Computed properties of Pb2SnSiO6 (R-3)

This crystal was derived from MnSnO3 (R3c; itself made from V2O3 by substitution) by replacing Mn by Pb, then replacing 50% of the Sn by Si in an ordered pattern.

Structure relaxed by PBEsol in the program GPAW. Also run on that structure: the hybrid HSE06@PBE (GPAW). Relaxed separately: the machine-learned potential SevenNet-0.

Computing times, on virtual CPUs of a shared server
Method | k-points | One run
PBEsol (GPAW) | 5×5×5 | 2.6 min on 2 CPUs
MS2 (VASP) | 5×5×5 | not given
HSE06@PBE (GPAW) | 3×3×3 | 2 min on 2 CPUs
SevenNet-0 | n/a | under 1 s on 1 CPU
One run is the wall time to compute the 10-atom cell from scratch, at fixed geometry with those k-points, plus any analysis of its bands, orbitals and charges, which differs between methods.

The HSE06@PBE k-mesh misses a band edge, which was reached by a step of 0.15 eV along the PBEsol bands. Spin-orbit coupling is left out of the properties listed below, though the crystal holds Pb.

Property | PBEsol | HSE06@PBE | SevenNet-0
Band gap (eV) | 1.43 | 3.01 | n/a
Formation energy (eV/atom) | −1.695 | n/a | −1.645
Volume per atom (Å³) | 11.66 | n/a | 12.02
Bulk modulus (GPa) | n/a | n/a | 177

In PBEsol the gap is indirect; the valence edge is mainly O p and Pb s; the conduction edge is mainly Sn s and Si s.

At 0 K, SevenNet-0 finds no imaginary vibration in a supercell of 80 atoms. Its PBEsol energy of mixing from PbSnO3 and PbSiO3 in the R3c structure is −16 meV/atom.

data_Pb2SnSiO6
_symmetry_space_group_name_H-M 'R-3'
_symmetry_Int_Tables_number 148
_cell_length_a 5.489
_cell_length_b 5.489
_cell_length_c 13.411
_cell_angle_alpha 90
_cell_angle_beta 90
_cell_angle_gamma 120
loop_
_atom_site_label
_atom_site_fract_x
_atom_site_fract_y
_atom_site_fract_z
O1 0.1729 0.3125 0.0785
Pb1 0 0 0.2495
Si1 0 0 0
Sn1 0 0 0.5